Relaxed structures: Ge2Si

Films of Ge2Si with (001) faces were cut to different thicknesses. Hydrogen caps every broken bond. Indices refer to the conventional cell of the ordered crystal (Cmcm). On the hexagonal axes of the simpler crystal in which Si and Ge aren't told apart, (001) is of the type {0001}. The in-plane lattice was held at the bulk's, and all atoms relaxed.

The (001) surface of Ge2Si (Cmcm), 6.6 Å film, hydrogen-capped, relaxed in PBE (GPAW):
18
Lattice="10.5411 -0.0002 0 -0.7562 3.9206 0 0 0 20.2009" pbc="T T F"
H 5.709 1.101 6.514
H 8.594 3.691 6.55
H 1.874 2.395 6.565
Ge 5.678 1.095 8.081
Si 1.879 2.396 8.071
Ge 8.623 3.696 8.117
Ge 1.158 0.223 8.855
Si 7.903 1.524 8.911
Ge 4.117 2.827 8.857
Ge 1.158 0.223 11.346
Si 7.903 1.524 11.29
Ge 4.117 2.827 11.344
Ge 5.678 1.095 12.12
Si 1.879 2.396 12.13
Ge 8.623 3.696 12.084
H 1.874 2.395 13.636
H 5.709 1.101 13.687
H 8.594 3.691 13.651

The (001) surface of Ge2Si (Cmcm), 9.9 Å film, hydrogen-capped, relaxed in PBE (GPAW):
24
Lattice="10.5411 -0.0002 0 -0.7562 3.9206 0 0 0 23.4878" pbc="T T F"
H 5.73 1.105 6.512
H 1.858 2.391 6.558
H 8.589 3.69 6.561
Ge 5.684 1.096 8.079
Si 1.875 2.395 8.066
Ge 8.622 3.696 8.128
Ge 4.115 2.827 8.841
Ge 1.159 0.224 8.857
Si 7.904 1.525 8.926
Si 7.901 1.524 11.307
Ge 4.114 2.827 11.331
Ge 1.161 0.224 11.352
Ge 8.624 3.696 12.136
Ge 5.671 1.094 12.157
Si 1.884 2.397 12.181
Ge 5.67 1.094 14.647
Si 1.881 2.396 14.562
Ge 8.626 3.697 14.631
Ge 1.163 0.224 15.359
Si 7.91 1.526 15.422
Ge 4.1 2.824 15.408
H 1.196 0.231 16.927
H 7.927 1.529 16.929
H 4.054 2.815 16.976

The (001) surface of Ge2Si (Cmcm), 13.1 Å film, hydrogen-capped, relaxed in PBE (GPAW):
30
Lattice="10.5411 -0.0002 0 -0.7562 3.9206 0 0 0 26.7748" pbc="T T F"
H 5.729 1.105 6.509
H 1.846 2.389 6.562
H 8.602 3.692 6.559
Ge 5.684 1.096 8.077
Si 1.872 2.394 8.069
Ge 8.625 3.697 8.127
Ge 4.113 2.827 8.839
Ge 1.16 0.224 8.866
Si 7.906 1.525 8.92
Si 7.903 1.524 11.301
Ge 4.109 2.826 11.33
Ge 1.162 0.224 11.364
Ge 5.673 1.094 12.142
Ge 8.621 3.696 12.137
Si 1.883 2.396 12.195
Ge 5.673 1.094 14.632
Si 1.883 2.396 14.58
Ge 8.621 3.696 14.638
Ge 1.162 0.224 15.411
Ge 4.109 2.826 15.445
Si 7.903 1.524 15.474
Ge 1.16 0.224 17.909
Si 7.906 1.525 17.855
Ge 4.113 2.827 17.936
Ge 8.625 3.697 18.648
Ge 5.684 1.096 18.698
Si 1.872 2.394 18.706
H 1.846 2.389 20.213
H 8.602 3.692 20.216
H 5.729 1.105 20.265

The (001) surface of Ge2Si (Cmcm), 16.4 Å film, hydrogen-capped, relaxed in PBE (GPAW):
36
Lattice="10.5411 -0.0002 0 -0.7562 3.9206 0 0 0 30.0618" pbc="T T F"
H 5.729 1.105 6.511
H 1.846 2.389 6.562
H 8.599 3.692 6.558
Ge 5.684 1.096 8.079
Si 1.871 2.394 8.069
Ge 8.624 3.697 8.126
Ge 4.112 2.826 8.84
Ge 1.158 0.223 8.865
Si 7.906 1.525 8.921
Si 7.904 1.525 11.303
Ge 4.108 2.826 11.331
Ge 1.159 0.224 11.363
Ge 5.674 1.094 12.141
Ge 8.62 3.696 12.142
Si 1.88 2.396 12.193
Ge 5.677 1.095 14.632
Si 1.88 2.396 14.577
Ge 8.621 3.696 14.647
Ge 1.164 0.224 15.414
Ge 4.107 2.825 15.43
Si 7.905 1.525 15.485
Ge 1.165 0.225 17.92
Si 7.904 1.525 17.869
Ge 4.111 2.826 17.92
Ge 5.677 1.095 18.731
Ge 8.626 3.697 18.699
Si 1.88 2.396 18.759
Si 1.879 2.396 21.14
Ge 5.673 1.094 21.222
Ge 8.627 3.697 21.197
Ge 1.161 0.224 21.936
Si 7.914 1.526 21.993
Ge 4.101 2.824 21.983
H 1.186 0.229 23.504
H 7.939 1.531 23.5
H 4.056 2.815 23.551
